Computed properties of Zr3Ti3CN2 (P31m)

Zr3Ti3CN2 was modelled from Zr6CN2 (P-31m) by making a 1 + 1 superlattice of Zr and Ti (0001) planes.

Method
Our DFT code relaxed the cell in PBEsol, with our DFT code's soft PAW datasets, plane waves to 420 eV, Gaussian smearing of 0.1 eV. A copy was also relaxed with the hybrid HSE06 (our DFT code) and the machine-learned potential MACE-MPA-0.

Computing times, on virtual CPUs of a shared AMD EPYC server
Method | k-points | One run
PBEsol (our DFT code) | 7×7×7 | 83 s on 1 CPU
r2SCAN (Quantum ESPRESSO) | 7×7×7 | not given
HLE17 (VASP) | 7×7×7 | not given
HSE06 (our DFT code) | 7×7×7 | 2.4 min on 12 CPUs
HISS (our DFT code) | 7×7×7 | 2.3 min on 12 CPUs
HSE06 (VASP) | 4×4×4 | not given
MACE-MPA-0 | n/a | under 1 s on 1 CPU
PBEsol+DMFT (w2dynamics) | 8×8×8 | not given
One run is the wall time to compute the 9-atom cell from scratch, at fixed geometry with those k-points, plus any analysis of its bands, orbitals and charges, which differs between methods. DMFT's k-points and times are for primitive cells, which can have fewer atoms, and one run covers its bands and all the iterations of its loop.

The formation energy's elemental references include diamond-cubic C. HSE06 tends to make a metal's bands too wide and its moments too large, so a GGA is often nearer to measurement. The density of states is a broadened average over interpolated bands, and can be 20% or more from the value at the Fermi level itself. The spins were started parallel, and another order may lie lower.

Properties
Property | PBEsol | HSE06 | MACE-MPA-0
Formation energy (eV/atom) | −1.080 | n/a | −1.028
Spin moment per atom (μB) | 0.06 | 0.23 | n/a
Volume per atom (Å³) | 14.31 | n/a | 14.61
Bulk modulus (GPa) | n/a | n/a | 140
Density of states within 0.4 eV of E_F (states/eV per atom) | 0.85 | 0.46 | n/a

It has no band gap in PBEsol, and the states at the Fermi level are mainly Ti d and Zr d. It has none in HSE06 or HISS either. With 9×10×10 k-points in place of 7×7×7, PBEsol gives a spin moment per atom of 0.00 μB. Dynamical mean-field theory (PBEsol+DMFT in w2dynamics; U = 4.6 eV and J = 0.57 eV on Ti d; a static U of 6 eV on N p) describes the paramagnet at 600 K. Such results depend on U and J, and some true Mott insulators stay metals. The paramagnet is a Fermi liquid. It has a mass enhancement of 1.1 and no large unscreened d moment.

Stability
At 0 K, PBEsol finds no imaginary vibration at the zone centre.

Structure
data_Zr3Ti3CN2
_symmetry_space_group_name_H-M 'P31m'
_symmetry_Int_Tables_number 157
_cell_length_a 5.427
_cell_length_b 5.427
_cell_length_c 5.049
_cell_angle_alpha 90
_cell_angle_beta 90
_cell_angle_gamma 120
loop_
_atom_site_label
_atom_site_fract_x
_atom_site_fract_y
_atom_site_fract_z
C1 0 0 0.0205
N1 0.3333 0.6667 0.0171
Ti1 0 0.3374 0.2299
Zr1 0 0.6653 0.7519